Relaxed structures: Lu2Pd2In

Films of Lu2Pd2In with (100) faces were cut to different thicknesses. Each has the bulk's composition, and bare surfaces. Indices refer to the conventional cell of the ordered crystal (P4/mbm). The in-plane lattice was held at the bulk's, and all atoms relaxed.

The (100) surface of Lu2Pd2In (P4/mbm), 3.8 Å film, relaxed in PBEsol (GPAW):
5
Lattice="7.5429 0 0 0 3.5737 0 0 0 15.5857" pbc="T T F"
Lu 4.869 1.787 6.584
Pd 2.608 0 6.987
In 0 0 7.793
Pd 4.935 0 8.598
Lu 2.673 1.787 9.001

The (100) surface of Lu2Pd2In (P4/mbm), 7.5 Å film, relaxed in PBEsol (GPAW):
10
Lattice="7.5429 0 0 0 3.5737 0 0 0 19.3594" pbc="T T F"
Lu 4.945 1.787 6.648
Pd 2.735 0 6.842
In 0.056 0 7.83
Pd 4.828 0 8.703
Lu 2.522 1.787 9.038
Lu 6.293 1.787 10.321
Pd 1.057 0 10.656
In 3.828 0 11.53
Pd 6.506 0 12.518
Lu 1.174 1.787 12.712

The (100) surface of Lu2Pd2In (P4/mbm), 11.3 Å film, relaxed in PBEsol (GPAW):
15
Lattice="7.5429 0 0 0 3.5737 0 0 0 23.1331" pbc="T T F"
Lu 4.878 1.787 6.642
Pd 2.671 0 6.858
In 7.532 0 7.792
Pd 4.771 0 8.7
Lu 2.497 1.787 9.08
Lu 6.218 1.787 10.331
Pd 0.95 0 10.556
In 3.771 0 11.567
Pd 6.593 0 12.577
Lu 1.325 1.787 12.802
Lu 5.046 1.787 14.053
Pd 2.771 0 14.433
In 0.011 0 15.341
Pd 4.872 0 16.275
Lu 2.665 1.787 16.491
